Relaxed structures: C8H8O2Te2

In C8H8O2Te2, every H atom was replaced by F or Br. Each began in the structure of C8H8O2Te2, and the atoms and the lattice relaxed within its symmetry.

C8Br8O2Te2 (P-1), relaxed in rVV10:
{"group": "P-1", "cell": {"a": 5.991, "b": 6.034, "c": 14.426, "alpha": 94.25, "beta": 96.82, "gamma": 116.16}, "sites": [["Br", "2i", 0.0269, 0.4736, 0.2086], ["Br", "2i", 0.1487, 0.8519, 0.0485], ["Br", "2i", 0.2434, 0.2504, 0.6398], ["Br", "2i", 0.4544, 0.3389, 0.8815], ["C", "2i", 0.2977, 0.757, 0.1618], ["C", "2i", 0.3831, 0.1495, 0.4644], ["C", "2i", 0.4041, 0.112, 0.5651], ["C", "2i", 0.4811, 0.0215, 0.4002], ["O", "2i", 0.2883, 0.2803, 0.4341], ["Te", "2i", 0.4293, 0.1102, 0.2604]]}

C8Br8O2Te2 (P-1), relaxed in r2SCAN+D3(BJ):
{"group": "P-1", "cell": {"a": 5.99, "b": 6.139, "c": 14.403, "alpha": 94.41, "beta": 98.4, "gamma": 115.0}, "sites": [["Br", "2i", 0.0721, 0.4997, 0.2117], ["Br", "2i", 0.1605, 0.8502, 0.0514], ["Br", "2i", 0.2365, 0.247, 0.6315], ["Br", "2i", 0.4291, 0.3177, 0.8761], ["C", "2i", 0.3214, 0.7704, 0.1649], ["C", "2i", 0.3911, 0.1521, 0.4624], ["C", "2i", 0.4, 0.11, 0.5626], ["C", "2i", 0.491, 0.0248, 0.4004], ["O", "2i", 0.3057, 0.2859, 0.4311], ["Te", "2i", 0.448, 0.1127, 0.262]]}
